Relaxed structures: ZnO

In ZnO, every Zn atom was replaced by Mg, Ni, Cu or Cd. Each began in the structure of ZnO, and the atoms and the lattice relaxed within its symmetry.

ZnO (P3m1), relaxed in rev-vdW-DF2 (Quantum ESPRESSO):
{"group": "P3m1", "cell": {"a": 3.246, "c": 13.208}, "sites": [["O", "1a", 0, 0, 0.249], ["O", "1a", 0, 0, 0.8491], ["O", "1b", "1/3", "2/3", 0.0492], ["O", "1b", "1/3", "2/3", 0.4488], ["O", "1c", "2/3", "1/3", 0.6489], ["Zn", "1a", 0, 0, 0.3993], ["Zn", "1a", 0, 0, 0.9996], ["Zn", "1b", "1/3", "2/3", 0.1995], ["Zn", "1b", "1/3", "2/3", 0.5994], ["Zn", "1c", "2/3", "1/3", 0.7995]]}

MgO (P3m1), relaxed in r2SCAN (VASP):
{"group": "P3m1", "cell": {"a": 3.238, "c": 13.017}, "sites": [["Mg", "1a", 0, 0, 0.0017], ["Mg", "1a", 0, 0, 0.3987], ["Mg", "1b", "1/3", "2/3", 0.2004], ["Mg", "1b", "1/3", "2/3", 0.5994], ["Mg", "1c", "2/3", "1/3", 0.8005], ["O", "1a", 0, 0, 0.2476], ["O", "1a", 0, 0, 0.8494], ["O", "1b", "1/3", "2/3", 0.0494], ["O", "1b", "1/3", "2/3", 0.4471], ["O", "1c", "2/3", "1/3", 0.6482]]}

MgO (P3m1), relaxed in PBEsol (VASP):
{"group": "P3m1", "cell": {"a": 3.249, "c": 13.051}, "sites": [["Mg", "1a", 0, 0, 0.0019], ["Mg", "1a", 0, 0, 0.3986], ["Mg", "1b", "1/3", "2/3", 0.2005], ["Mg", "1b", "1/3", "2/3", 0.5993], ["Mg", "1c", "2/3", "1/3", 0.8006], ["O", "1a", 0, 0, 0.2475], ["O", "1a", 0, 0, 0.8494], ["O", "1b", "1/3", "2/3", 0.0494], ["O", "1b", "1/3", "2/3", 0.4469], ["O", "1c", "2/3", "1/3", 0.6482]]}

NiO (P3m1), spin-polarized, unstable to distortion according to a learned potential, relaxed in r2SCAN (VASP):
{"group": "P3m1", "cell": {"a": 3.097, "c": 13.271}, "sites": [["Ni", "1a", 0, 0, 0.3977], ["Ni", "1a", 0, 0, 0.9957], ["Ni", "1b", "1/3", "2/3", 0.1989], ["Ni", "1b", "1/3", "2/3", 0.5949], ["Ni", "1c", "2/3", "1/3", 0.7988], ["O", "1a", 0, 0, 0.2503], ["O", "1a", 0, 0, 0.8483], ["O", "1b", "1/3", "2/3", 0.0558], ["O", "1b", "1/3", "2/3", 0.4478], ["O", "1c", "2/3", "1/3", 0.6542]]}

NiO (P3m1), spin-polarized, unstable to distortion according to a learned potential, relaxed in PBEsol (VASP):
{"group": "P3m1", "cell": {"a": 3.086, "c": 12.913}, "sites": [["Ni", "1a", 0, 0, 0.4009], ["Ni", "1a", 0, 0, 0.9953], ["Ni", "1b", "1/3", "2/3", 0.198], ["Ni", "1b", "1/3", "2/3", 0.5988], ["Ni", "1c", "2/3", "1/3", 0.7979], ["O", "1a", 0, 0, 0.2521], ["O", "1a", 0, 0, 0.8483], ["O", "1b", "1/3", "2/3", 0.0498], ["O", "1b", "1/3", "2/3", 0.4511], ["O", "1c", "2/3", "1/3", 0.6502]]}

CuO (P3m1), relaxed in r2SCAN (VASP):
{"group": "P3m1", "cell": {"a": 3.137, "c": 13.106}, "sites": [["Cu", "1a", 0, 0, 0.3987], ["Cu", "1a", 0, 0, 0.9963], ["Cu", "1b", "1/3", "2/3", 0.1971], ["Cu", "1b", "1/3", "2/3", 0.5985], ["Cu", "1c", "2/3", "1/3", 0.7977], ["O", "1a", 0, 0, 0.2521], ["O", "1a", 0, 0, 0.8494], ["O", "1b", "1/3", "2/3", 0.0506], ["O", "1b", "1/3", "2/3", 0.4516], ["O", "1c", "2/3", "1/3", 0.6505]]}

CuO (P3m1), relaxed in PBEsol (VASP):
{"group": "P3m1", "cell": {"a": 3.125, "c": 13.083}, "sites": [["Cu", "1a", 0, 0, 0.3986], ["Cu", "1a", 0, 0, 0.996], ["Cu", "1b", "1/3", "2/3", 0.1969], ["Cu", "1b", "1/3", "2/3", 0.5985], ["Cu", "1c", "2/3", "1/3", 0.7975], ["O", "1a", 0, 0, 0.2524], ["O", "1a", 0, 0, 0.8494], ["O", "1b", "1/3", "2/3", 0.0507], ["O", "1b", "1/3", "2/3", 0.4519], ["O", "1c", "2/3", "1/3", 0.6506]]}

CdO (P3m1), relaxed in r2SCAN (VASP):
{"group": "P3m1", "cell": {"a": 3.618, "c": 14.569}, "sites": [["Cd", "1a", 0, 0, 0.0008], ["Cd", "1a", 0, 0, 0.3996], ["Cd", "1b", "1/3", "2/3", 0.2004], ["Cd", "1b", "1/3", "2/3", 0.5997], ["Cd", "1c", "2/3", "1/3", 0.8002], ["O", "1a", 0, 0, 0.2481], ["O", "1a", 0, 0, 0.8488], ["O", "1b", "1/3", "2/3", 0.049], ["O", "1b", "1/3", "2/3", 0.4476], ["O", "1c", "2/3", "1/3", 0.6482]]}

CdO (P3m1), relaxed in PBEsol (VASP):
{"group": "P3m1", "cell": {"a": 3.602, "c": 14.527}, "sites": [["Cd", "1a", 0, 0, 0.0005], ["Cd", "1a", 0, 0, 0.3996], ["Cd", "1b", "1/3", "2/3", 0.2003], ["Cd", "1b", "1/3", "2/3", 0.5996], ["Cd", "1c", "2/3", "1/3", 0.8001], ["O", "1a", 0, 0, 0.2483], ["O", "1a", 0, 0, 0.8488], ["O", "1b", "1/3", "2/3", 0.049], ["O", "1b", "1/3", "2/3", 0.4478], ["O", "1c", "2/3", "1/3", 0.6484]]}

CdO (P3m1), relaxed in rev-vdW-DF2 (Quantum ESPRESSO):
{"group": "P3m1", "cell": {"a": 3.628, "c": 14.646}, "sites": [["Cd", "1a", 0, 0, 0.0005], ["Cd", "1a", 0, 0, 0.3996], ["Cd", "1b", "1/3", "2/3", 0.2002], ["Cd", "1b", "1/3", "2/3", 0.5996], ["Cd", "1c", "2/3", "1/3", 0.8], ["O", "1a", 0, 0, 0.2483], ["O", "1a", 0, 0, 0.8489], ["O", "1b", "1/3", "2/3", 0.049], ["O", "1b", "1/3", "2/3", 0.4479], ["O", "1c", "2/3", "1/3", 0.6484]]}

MgO (P3m1), held on the lattice of ZnO, relaxed in r2SCAN (VASP):
{"group": "P3m1", "cell": {"a": 3.231, "c": 13.14}, "sites": [["Mg", "1a", 0, 0, 0.0011], ["Mg", "1a", 0, 0, 0.3984], ["Mg", "1b", "1/3", "2/3", 0.1999], ["Mg", "1b", "1/3", "2/3", 0.599], ["Mg", "1c", "2/3", "1/3", 0.8], ["O", "1a", 0, 0, 0.2482], ["O", "1a", 0, 0, 0.8497], ["O", "1b", "1/3", "2/3", 0.0497], ["O", "1b", "1/3", "2/3", 0.4477], ["O", "1c", "2/3", "1/3", 0.6487]]}

MgO (P3m1), held on the lattice of ZnO, relaxed in PBEsol (VASP):
{"group": "P3m1", "cell": {"a": 3.228, "c": 13.127}, "sites": [["Mg", "1a", 0, 0, 0.0012], ["Mg", "1a", 0, 0, 0.3983], ["Mg", "1b", "1/3", "2/3", 0.2], ["Mg", "1b", "1/3", "2/3", 0.5989], ["Mg", "1c", "2/3", "1/3", 0.8], ["O", "1a", 0, 0, 0.2481], ["O", "1a", 0, 0, 0.8498], ["O", "1b", "1/3", "2/3", 0.0498], ["O", "1b", "1/3", "2/3", 0.4476], ["O", "1c", "2/3", "1/3", 0.6487]]}
